Relaxed structures: Hf2TaNbC4

One point defect at a time was put into Hf2TaNbC4: C vacancy (next to 3 Hf, 1 Nb and 2 Ta); Ta vacancy. The perfect cell has 32 atoms. Its lattice was held, and the atoms relaxed.

Hf2TaNbC4 (P2/m), relaxed in PBEsol (VASP):
{"group": "P2/m", "cell": {"a": 5.529, "b": 3.19, "c": 5.546, "beta": 109.39}, "sites": [["C", "2m", 0.2461, 0, 0.7415], ["C", "2n", 0.2516, 0.5, 0.2579], ["Hf", "1a", 0, 0, 0], ["Hf", "1e", 0.5, 0.5, 0], ["Nb", "1g", 0.5, 0, 0.5], ["Ta", "1f", 0, 0.5, 0.5]]}

A neutral C vacancy (next to 3 Hf, 1 Nb and 2 Ta) in Hf2TaNbC4 (P2/m), 32-atom cell, relaxed in PBEsol (VASP):
31
Lattice="3.7044 0 5.2206 -1.842 6.3798 5.2135 -1.842 -6.3798 5.2135" pbc="T T T"
Nb 1.77 0 2.694
C 0.04 0 3.927
Ta 0.937 -1.601 5.23
Hf -1.769 0 5.18
Ta 0.937 1.601 5.23
C -0.863 -4.796 6.526
C 1.824 -3.197 6.504
C -0.88 -1.589 6.528
C 1.817 0 6.503
C -0.88 1.589 6.528
C 1.824 3.197 6.504
C -0.863 4.796 6.526
Nb 0.041 -3.203 7.786
Hf 2.774 -1.605 7.817
Hf 2.774 1.605 7.817
Nb 0.041 3.203 7.786
Hf -2.732 -1.634 7.854
Nb -0.011 0 7.86
Hf -2.732 1.634 7.854
C 0.899 -4.798 9.115
C -1.805 -3.158 9.145
C 0.892 -1.583 9.129
C -1.795 0 9.148
C 0.892 1.583 9.129
C -1.805 3.158 9.145
C 0.899 4.798 9.115
Hf 1.831 -3.179 10.444
Ta -0.94 -1.668 10.376
Hf -3.659 0 10.425
Ta -0.94 1.668 10.376
Hf 1.831 3.179 10.444

A neutral Ta vacancy in Hf2TaNbC4 (P2/m), 32-atom cell, relaxed in PBEsol (VASP):
{"group": "C2/m", "cell": {"a": 11.059, "b": 12.76, "c": 6.401, "beta": 125.18}, "sites": [["C", "4i", 0.2465, 0, 0.2566], ["C", "4i", 0.2488, 0, 0.7448], ["C", "8j", 0.0013, 0.1238, 0.2585], ["C", "8j", 0.0051, 0.369, 0.2552], ["C", "8j", 0.2463, 0.2512, 0.7421], ["Hf", "2a", 0, 0, 0], ["Hf", "2b", 0, 0.5, 0], ["Hf", "4g", 0, 0.2455, 0], ["Hf", "8j", 0.2454, 0.376, 0.9935], ["Nb", "8j", 0.2436, 0.377, 0.4971], ["Ta", "2c", 0, 0, 0.5], ["Ta", "4h", 0, 0.2534, 0.5]]}
